Relaxed structures: CdHgZn2S4

Films of CdHgZn2S4 with (11-20) faces were cut to different thicknesses. Each has the bulk's composition, and bare surfaces. Indices refer to the conventional cell of the ordered crystal (P3m1). The in-plane lattice was held at the bulk's, and all atoms relaxed.

The (11-20) surface of CdHgZn2S4 (P3m1), 4.0 Å film, relaxed in PBE (Quantum ESPRESSO):
16
Lattice="13.3094 0 0 0 6.9534 0 0 0 15.0083" pbc="T T F"
S 7.663 1.297 6.204
S 11.121 3.554 6.244
S 4.09 3.463 6.456
S 0.947 5.626 6.567
Cd 9.963 1.539 7.129
Zn 13.22 3.665 7.112
Hg 6.469 3.318 7.203
Zn 3.093 5.351 7.275
Zn 3.093 1.874 7.733
Hg 6.469 6.795 7.806
Zn 13.22 0.189 7.896
Cd 9.963 5.015 7.879
S 0.947 2.15 8.441
S 4.09 6.94 8.552
S 11.121 0.078 8.764
S 7.663 4.773 8.804

The (11-20) surface of CdHgZn2S4 (P3m1), 6.0 Å film, relaxed in PBE (Quantum ESPRESSO):
24
Lattice="13.3094 0 0 0 6.9534 0 0 0 17.0165" pbc="T T F"
S 7.632 0.941 6.226
S 11.085 3.734 6.252
S 3.87 3.447 6.49
S 0.921 5.876 6.545
Cd 9.989 1.588 6.735
Hg 6.245 2.921 6.68
Zn 13.24 3.847 6.94
Zn 3.114 5.535 7.053
Zn 0.151 0.009 8.508
S 4.15 0.076 8.508
S 11.067 0.098 8.508
S 0.832 2.343 8.508
Zn 3.224 2.347 8.508
S 7.591 4.37 8.508
Cd 10.16 4.631 8.508
Hg 7.019 6.835 8.508
Zn 3.114 5.535 9.963
Zn 13.24 3.847 10.076
Cd 9.989 1.588 10.282
Hg 6.245 2.921 10.336
S 3.87 3.447 10.526
S 0.921 5.876 10.471
S 7.632 0.941 10.791
S 11.085 3.734 10.765

The (11-20) surface of CdHgZn2S4 (P3m1), 8.0 Å film, relaxed in PBE (Quantum ESPRESSO):
32
Lattice="13.3094 0 0 0 6.9534 0 0 0 19.0248" pbc="T T F"
S 7.625 0.995 6.166
S 11.144 3.657 6.165
S 3.829 3.481 6.504
S 0.912 5.823 6.611
Hg 6.181 2.905 6.65
Cd 9.965 1.598 6.823
Zn 13.236 3.796 7.042
Zn 3.08 5.526 7.227
Cd 10.125 4.674 8.272
S 7.567 4.45 8.381
Hg 6.837 6.903 8.381
Zn 0.097 0.03 8.453
Zn 3.239 2.342 8.478
S 4.102 0.076 8.617
S 11.035 0.097 8.55
S 0.849 2.32 8.573
S 4.102 3.553 10.408
S 11.035 3.574 10.475
S 0.849 5.797 10.452
Zn 3.239 5.819 10.547
S 7.567 0.974 10.643
Hg 6.837 3.426 10.644
Zn 0.097 3.507 10.571
Cd 10.125 1.197 10.753
Zn 3.08 2.05 11.798
Zn 13.236 0.319 11.983
Cd 9.965 5.074 12.202
S 0.912 2.346 12.414
Hg 6.181 6.382 12.375
S 3.829 0.004 12.521
S 11.144 0.181 12.86
S 7.625 4.472 12.858

The (11-20) surface of CdHgZn2S4 (P3m1), 10.0 Å film, relaxed in PBE (Quantum ESPRESSO):
40
Lattice="13.3094 0 0 0 6.9534 0 0 0 21.033" pbc="T T F"
S 7.61 0.969 6.103
S 11.141 3.677 6.181
Hg 6.134 2.835 6.583
S 3.799 3.455 6.566
S 0.907 5.82 6.649
Cd 9.947 1.601 6.725
Zn 13.231 3.791 7.062
Zn 3.073 5.521 7.239
S 7.551 4.44 8.297
Cd 10.114 4.651 8.326
Hg 6.819 6.869 8.343
S 11.048 0.077 8.422
Zn 0.113 0.013 8.523
S 4.104 0.083 8.61
S 0.838 2.314 8.605
Zn 3.223 2.347 8.574
S 7.565 1.095 10.517
Cd 10.133 1.207 10.517
Zn 0.089 3.541 10.517
S 3.995 3.533 10.517
Hg 6.628 3.564 10.517
S 11.035 3.603 10.517
S 0.867 5.834 10.517
Zn 3.279 5.854 10.517
S 4.104 0.083 12.423
S 0.838 2.314 12.428
Zn 0.113 0.013 12.51
Zn 3.223 2.347 12.459
S 11.048 0.077 12.611
S 7.551 4.44 12.736
Cd 10.114 4.651 12.707
Hg 6.819 6.869 12.69
Zn 3.073 5.521 13.794
Zn 13.231 3.791 13.971
Cd 9.947 1.601 14.308
Hg 6.134 2.835 14.45
S 0.907 5.82 14.384
S 3.799 3.455 14.467
S 7.61 0.969 14.93
S 11.141 3.677 14.852
